Relaxed structures: Sc2CoAs

Films of Sc2CoAs were cut with (010) or (110) faces. Each has the bulk's composition, and bare surfaces. Indices refer to the conventional cell of the ordered crystal (Amm2). The in-plane lattice was held at the bulk's, and all atoms relaxed.

The (010) surface of Sc2CoAs (Amm2), 10.7 Å film, spin-polarized, relaxed in r2SCAN:
24
Lattice="9.9189 0 0 0 3.8847 0 0 0 21.9019" pbc="T T F"
As 9.193 1.942 6.327
Sc 4.936 0 6.371
Co 7.733 0 6.486
Sc 2.031 1.942 6.605
As 4.296 1.942 8.143
Co 2.716 0 8.16
Sc 9.875 0 8.182
Sc 7.105 1.942 8.222
Sc 4.953 0 10.006
Sc 2.126 1.942 9.956
Co 7.658 0 10.104
As 9.235 1.942 10.077
Co 2.698 0 11.798
As 4.276 1.942 11.825
Sc 9.912 0 11.896
Sc 7.085 1.942 11.946
Sc 4.916 0 13.72
Co 7.676 0 13.742
Sc 2.145 1.942 13.68
As 9.255 1.942 13.759
Sc 6.991 1.942 15.297
Co 2.773 0 15.416
Sc 9.896 0 15.531
As 4.234 1.942 15.575

The (010) surface of Sc2CoAs (Amm2), 10.7 Å film, spin-polarized, relaxed in PBEsol:
24
Lattice="9.8187 0 0 0 3.8551 0 0 0 21.9019" pbc="T T F"
As 8.91 1.928 6.379
Sc 5.219 0 6.519
Sc 1.902 1.928 6.706
Co 7.64 0 6.813
As 4.231 1.928 8.104
Co 2.669 0 8.152
Sc 9.731 0 8.319
Sc 7.029 1.928 8.468
Sc 4.924 0 9.986
Sc 2.109 1.928 10.007
Co 7.607 0 10.171
As 9.16 1.928 10.159
Co 2.698 0 11.731
As 4.25 1.928 11.743
Sc 0.015 0 11.916
Sc 7.018 1.928 11.895
Sc 2.119 1.928 13.434
Sc 4.821 0 13.583
Co 7.579 0 13.75
As 9.14 1.928 13.798
Co 2.731 0 15.089
Sc 6.811 1.928 15.196
Sc 0.309 0 15.383
As 4.001 1.928 15.523

The (110) surface of Sc2CoAs (Amm2), 7.8 Å film, relaxed in r2SCAN:
24
Lattice="9.9189 0 0 0 5.2929 0 0 0 19.539" pbc="T T F"
As 4.2 3.863 6.405
Sc 4.938 1.237 6.609
Sc 6.99 3.763 6.63
Co 7.495 1.328 6.923
As 9.293 4.99 7.479
Sc 0.027 2.355 7.703
Co 2.842 2.451 7.85
Sc 2.176 5.057 7.911
Co 7.682 3.635 9.022
As 4.272 1.01 9.232
Sc 7.054 0.981 9.222
Sc 4.968 3.659 9.18
As 9.232 2.226 10.307
Sc 2.095 2.255 10.317
Sc 0.008 4.87 10.359
Co 2.723 4.894 10.517
Sc 7.136 3.473 11.628
Co 7.802 0.785 11.69
Sc 4.986 0.881 11.836
As 4.334 3.539 12.06
Co 2.535 1.909 12.616
Sc 9.898 1.999 12.93
Sc 2.031 4.767 12.909
As 9.159 4.666 13.134

The (110) surface of Sc2CoAs (Amm2), 7.8 Å film, relaxed in PBEsol:
24
Lattice="9.8187 0 0 0 5.2478 0 0 0 19.539" pbc="T T F"
As 4.156 3.852 6.424
Sc 4.884 1.246 6.632
Sc 6.915 3.77 6.643
Co 7.426 1.343 6.95
As 9.19 4.965 7.518
Sc 0.021 2.347 7.72
Co 2.823 2.442 7.854
Sc 2.15 5.016 7.929
Co 7.622 3.597 9.013
As 4.229 1.003 9.233
Sc 6.982 0.962 9.23
Sc 4.914 3.627 9.177
Sc 2.072 2.247 10.309
As 9.139 2.206 10.306
Sc 0.005 4.83 10.362
Co 2.713 4.86 10.526
Sc 7.059 3.44 11.61
Co 7.732 0.767 11.685
Sc 4.931 0.862 11.819
As 4.28 3.492 12.021
Co 2.516 1.866 12.589
Sc 9.794 1.963 12.907
Sc 2.006 4.686 12.896
As 9.065 4.604 13.115
